Relaxed structures: ReSTe

In ReSTe, one Re atom in 8 was replaced by Ni or Hf. All runs used one cell of 24 atoms, in which the atoms and the lattice relaxed.

ReSTe (I-4m2), relaxed in LDA (VASP):
{"group": "I-4m2", "cell": {"a": 7.057, "c": 9.975}, "sites": [["Re", "8i", 0, 0.1958, 0.902], ["S", "8i", 0, 0.2618, 0.1308], ["Te", "8i", 0, 0.253, 0.6265]]}

ReSTe (I-4m2), relaxed in MS1 (VASP):
{"group": "I-4m2", "cell": {"a": 7.136, "c": 10.088}, "sites": [["Re", "8i", 0, 0.1949, 0.9024], ["S", "8i", 0, 0.2583, 0.1291], ["Te", "8i", 0, 0.257, 0.6286]]}

ReSTe (I-4m2), relaxed in HSE06 (our DFT code):
{"group": "I-4m2", "cell": {"a": 7.123, "c": 10.071}, "sites": [["Re", "8i", 0, 0.1946, 0.9027], ["S", "8i", 0, 0.257, 0.1286], ["Te", "8i", 0, 0.2559, 0.6279]]}

Ni substituting for Re in ReSTe (I-4m2), 1 in 8, relaxed in r2SCAN (our DFT code):
24
Lattice="-0.2351 5.1717 -5.1717 0 4.996 4.996 10.2478 -0.2348 0.2348" pbc="T T T"
Re 0.788 4.171 -4.171
Te 3.6 3.854 -3.854
Re 9.051 5.882 -3.941
Te 6.287 6.217 -3.756
S 8.753 3.596 -3.596
Te 1.147 3.784 -1.358
S 3.576 6.44 -1.444
Te 3.718 1.347 -1.347
Te 8.677 6.164 -1.168
Te 6.287 8.752 -1.221
Re 3.891 4.161 -1.085
Re 0.958 0.984 -0.984
S 8.925 1.047 -1.047
Re 5.844 6.04 -1.044
S 6.179 3.745 -0.946
Re 9.051 8.937 -0.886
Re 3.891 6.081 0.835
S 4.039 3.786 1.21
Te 1.147 6.354 1.212
S 1.333 1.286 1.301
S 6.179 5.942 1.251
Ni 6.344 3.645 1.351
Te 8.918 3.471 1.525
S 1.333 3.695 3.71

Ni substituting for Re in ReSTe (I-4m2), 1 in 8, relaxed in PBEsol (our DFT code):
24
Lattice="-0.2432 5.12 -5.12 0 4.9319 4.9319 10.1545 -0.2426 0.2426" pbc="T T T"
Re 0.774 4.125 -4.125
Re 8.958 5.815 -3.89
Te 3.558 3.826 -3.826
Te 6.214 6.134 -3.732
S 8.65 3.534 -3.534
S 3.524 6.38 -1.448
Te 3.691 1.321 -1.321
Te 1.124 3.751 -1.341
Te 6.214 8.664 -1.202
Re 3.844 4.104 -1.08
Te 8.587 6.076 -1.144
Re 0.956 0.977 -0.977
S 8.833 1.041 -1.041
Re 5.786 5.971 -1.039
S 6.122 3.684 -0.93
Re 8.958 8.822 -0.883
Re 3.844 6.012 0.828
S 4.013 3.725 1.206
S 6.122 5.862 1.248
Te 1.124 6.273 1.181
S 1.336 1.287 1.304
Ni 6.286 3.595 1.337
Te 8.84 3.431 1.501
S 1.336 3.628 3.645

Ni substituting for Re in ReSTe (I-4m2), 1 in 8, relaxed in r2SCAN+rVV10 (our DFT code):
24
Lattice="-0.2281 5.1363 -5.1363 0 4.9678 4.9678 10.1838 -0.2277 0.2277" pbc="T T T"
Re 0.788 4.141 -4.141
Re 8.996 5.851 -3.918
Te 3.589 3.833 -3.833
Te 6.242 6.175 -3.741
S 8.69 3.567 -3.567
S 3.548 6.409 -1.441
Te 3.705 1.329 -1.329
Te 1.136 3.767 -1.342
Te 8.633 6.124 -1.156
Te 6.242 8.709 -1.208
S 8.858 1.058 -1.058
Re 3.869 4.131 -1.077
Re 0.954 0.981 -0.981
S 6.157 3.709 -0.952
Re 5.815 6.004 -1.036
Re 8.996 8.886 -0.883
Re 3.869 6.045 0.837
S 4.011 3.75 1.218
Te 1.136 6.31 1.2
S 1.334 1.29 1.302
Ni 6.307 3.627 1.341
S 6.157 5.92 1.258
Te 8.87 3.467 1.501
S 1.334 3.666 3.677

Ni substituting for Re in ReSTe (I-4m2), 1 in 8, relaxed in MS1 (VASP):
24
Lattice="-0.2484 5.1549 -5.1549 0 4.9692 4.9692 10.208 -0.2481 0.2481" pbc="T T T"
Re 0.771 4.154 -4.154
Re 8.999 5.846 -3.914
Te 3.57 3.83 -3.83
Te 6.256 6.183 -3.73
S 8.698 3.561 -3.561
Te 3.68 1.357 -1.357
Te 1.143 3.762 -1.362
S 3.544 6.417 -1.447
Te 8.612 6.136 -1.167
Te 6.256 8.699 -1.214
Re 3.862 4.138 -1.085
Re 0.948 0.984 -0.984
S 8.875 1.033 -1.033
Re 5.81 6.011 -1.042
S 6.151 3.716 -0.932
Re 8.999 8.883 -0.877
Re 3.862 6.054 0.831
S 4.036 3.761 1.209
Te 1.143 6.332 1.207
S 1.334 1.286 1.3
S 6.151 5.901 1.253
Ni 6.339 3.616 1.353
Te 8.891 3.43 1.539
S 1.334 3.669 3.684

Ni substituting for Re in ReSTe (I-4m2), 1 in 8, relaxed in HSE06 (our DFT code):
24
Lattice="-0.2595 5.1565 -5.1565 0 4.9571 4.9571 10.2022 -0.2593 0.2593" pbc="T T T"
Re 0.762 4.158 -4.158
Re 8.988 5.83 -3.904
Te 3.562 3.84 -3.84
Te 6.244 6.178 -3.738
S 8.694 3.557 -3.557
Te 1.131 3.758 -1.36
S 3.546 6.404 -1.446
Te 3.692 1.344 -1.344
Te 6.244 8.695 -1.22
Re 3.855 4.136 -1.092
Te 8.609 6.104 -1.147
Re 0.95 0.977 -0.977
S 8.885 1.01 -1.01
Re 5.8 5.996 -1.039
S 6.126 3.715 -0.928
Re 8.988 8.861 -0.872
Re 3.855 6.049 0.822
S 4.025 3.767 1.191
S 6.126 5.886 1.242
Te 1.131 6.317 1.199
S 1.329 1.275 1.295
Ni 6.314 3.608 1.349
Te 8.87 3.411 1.546
S 1.329 3.662 3.682

Ni substituting for Re in ReSTe (I-4m2), 1 in 8, relaxed in LDA (SIESTA):
24
Lattice="-0.2223 5.0757 -5.0757 0 4.9131 4.9131 10.0718 -0.2217 0.2217" pbc="T T T"
Re 0.78 4.09 -4.09
Re 8.902 5.788 -3.874
Te 3.564 3.808 -3.808
Te 6.153 6.103 -3.724
S 8.575 3.511 -3.511
S 3.493 6.351 -1.438
Te 3.695 1.288 -1.288
Te 1.104 3.744 -1.306
Te 6.153 8.637 -1.19
S 8.749 1.068 -1.068
Re 3.831 4.08 -1.058
Te 8.559 6.034 -1.121
Re 0.95 0.967 -0.967
Re 5.754 5.935 -1.022
S 6.106 3.655 -0.936
Re 8.902 8.787 -0.875
Re 3.831 5.971 0.833
S 3.981 3.69 1.223
Te 1.104 6.219 1.169
S 1.337 1.293 1.31
Ni 6.22 3.61 1.303
S 6.106 5.849 1.258
Te 8.784 3.46 1.453
S 1.337 3.603 3.62

Hf substituting for Re in ReSTe (I-4m2), 1 in 8, relaxed in r2SCAN (our DFT code):
24
Lattice="-0.1784 5.1736 -5.1736 0 5.0092 5.0092 10.3082 -0.1772 0.1772" pbc="T T T"
Re 0.873 4.157 -4.157
Re 9.2 5.923 -3.984
S 1.183 6.439 -3.852
Te 3.693 3.833 -3.833
Te 6.42 6.18 -3.78
S 8.916 3.634 -3.634
S 3.692 6.419 -1.41
S 1.183 8.861 -1.43
Te 3.754 1.33 -1.33
S 6.31 3.726 -1.336
Te 1.228 3.779 -1.347
Te 8.811 6.215 -1.206
Te 6.42 8.789 -1.17
S 9.025 1.089 -1.089
Re 3.986 4.121 -1.086
Re 5.984 6.071 -1.062
Re 0.999 0.967 -0.967
Re 9.2 8.993 -0.913
Re 3.986 6.096 0.888
Hf 6.008 3.95 1.059
S 3.605 3.778 1.231
Te 1.228 6.356 1.23
S 6.31 6.345 1.283
Te 9.007 3.512 1.498

Hf substituting for Re in ReSTe (I-4m2), 1 in 8, relaxed in PBEsol (our DFT code):
24
Lattice="-0.1653 5.1037 -5.1037 0 4.9506 4.9506 10.1938 -0.1637 0.1637" pbc="T T T"
Re 0.875 4.095 -4.095
Re 9.103 5.864 -3.937
Te 3.665 3.795 -3.795
S 1.196 6.373 -3.779
Te 6.349 6.103 -3.748
S 8.806 3.58 -3.58
S 6.256 3.666 -1.351
S 3.657 6.352 -1.402
S 1.196 8.73 -1.422
Te 3.73 1.298 -1.298
Te 1.217 3.74 -1.316
Te 8.727 6.136 -1.186
Te 6.349 8.699 -1.152
S 8.911 1.107 -1.107
Re 3.949 4.059 -1.066
Re 0.996 0.959 -0.959
Re 5.942 5.993 -1.042
Re 9.103 8.888 -0.914
Re 3.949 6.017 0.892
Hf 5.948 3.904 1.047
S 3.54 3.717 1.233
Te 1.217 6.267 1.21
S 6.256 6.301 1.284
Te 8.911 3.504 1.447

Hf substituting for Re in ReSTe (I-4m2), 1 in 8, relaxed in LDA (VASP):
24
Lattice="-0.1559 5.0684 -5.0684 0 4.9289 4.9289 10.1404 -0.154 0.154" pbc="T T T"
Re 0.878 4.064 -4.064
Re 9.058 5.839 -3.916
Te 3.655 3.775 -3.775
Te 6.315 6.073 -3.733
S 1.204 6.341 -3.741
S 8.756 3.554 -3.554
S 3.635 6.324 -1.396
S 1.204 8.669 -1.412
Te 3.718 1.284 -1.284
S 6.241 3.64 -1.347
Te 1.212 3.723 -1.299
Te 8.691 6.104 -1.175
S 8.856 1.121 -1.121
Re 3.935 4.031 -1.057
Te 6.315 8.662 -1.144
Re 0.994 0.957 -0.957
Re 5.921 5.964 -1.035
Re 9.058 8.844 -0.91
Re 3.935 5.986 0.898
Hf 5.924 3.89 1.039
S 3.528 3.687 1.242
Te 1.212 6.228 1.206
S 6.241 6.276 1.289
Te 8.86 3.503 1.426

Hf substituting for Re in ReSTe (I-4m2), 1 in 8, relaxed in r2SCAN+rVV10 (our DFT code):
24
Lattice="-0.1678 5.1357 -5.1357 0 4.9811 4.9811 10.2467 -0.1664 0.1664" pbc="T T T"
Re 0.876 4.125 -4.125
Re 9.15 5.894 -3.963
Te 3.682 3.815 -3.815
Te 6.382 6.139 -3.767
S 1.192 6.405 -3.812
S 8.86 3.607 -3.607
S 3.67 6.388 -1.407
S 1.192 8.793 -1.424
Te 3.743 1.312 -1.312
S 6.29 3.694 -1.34
Te 1.22 3.762 -1.33
Te 8.771 6.176 -1.195
Te 6.382 8.748 -1.158
S 8.961 1.104 -1.104
Re 3.969 4.091 -1.077
Re 5.961 6.035 -1.054
Re 0.995 0.963 -0.963
Re 9.15 8.944 -0.913
Re 3.969 6.058 0.89
Hf 5.981 3.928 1.054
S 3.578 3.745 1.237
Te 1.22 6.311 1.22
S 6.29 6.321 1.287
Te 8.957 3.513 1.468

Hf substituting for Re in ReSTe (I-4m2), 1 in 8, relaxed in MS1 (VASP):
24
Lattice="-0.1931 5.1543 -5.1543 0 4.9821 4.9821 10.2712 -0.1918 0.1918" pbc="T T T"
Re 0.863 4.137 -4.137
Re 9.153 5.882 -3.95
Te 3.67 3.808 -3.808
S 1.172 6.418 -3.831
Te 6.398 6.134 -3.749
S 8.872 3.593 -3.593
S 3.666 6.401 -1.419
S 1.172 8.813 -1.436
Te 3.725 1.339 -1.339
S 6.28 3.694 -1.329
Te 1.229 3.754 -1.348
Te 8.752 6.178 -1.196
Te 6.398 8.731 -1.152
S 8.985 1.072 -1.072
Re 3.959 4.103 -1.088
Re 5.954 6.04 -1.057
Re 0.995 0.963 -0.963
Re 9.153 8.932 -0.9
Re 3.959 6.07 0.879
Hf 5.965 3.932 1.051
S 3.57 3.758 1.224
Te 1.229 6.33 1.228
S 6.28 6.311 1.288
Te 8.959 3.461 1.521

Hf substituting for Re in ReSTe (I-4m2), 1 in 8, relaxed in HSE06 (our DFT code):
24
Lattice="-0.1977 5.1496 -5.1496 0 4.97 4.97 10.2713 -0.1962 0.1962" pbc="T T T"
Re 0.86 4.132 -4.132
Re 9.156 5.864 -3.942
Te 3.656 3.817 -3.817
Te 6.399 6.118 -3.764
S 1.163 6.403 -3.83
S 8.878 3.589 -3.589
S 3.669 6.386 -1.416
S 1.163 8.8 -1.433
Te 3.734 1.326 -1.326
Te 1.217 3.75 -1.339
S 6.266 3.695 -1.336
Te 8.76 6.152 -1.182
S 9.002 1.056 -1.056
Re 3.955 4.099 -1.088
Re 5.95 6.034 -1.064
Te 6.399 8.734 -1.148
Re 0.998 0.955 -0.955
Re 9.156 8.912 -0.894
Re 3.955 6.058 0.871
Hf 5.96 3.924 1.046
S 3.565 3.753 1.217
Te 1.217 6.309 1.22
S 6.266 6.306 1.275
Te 8.945 3.448 1.522
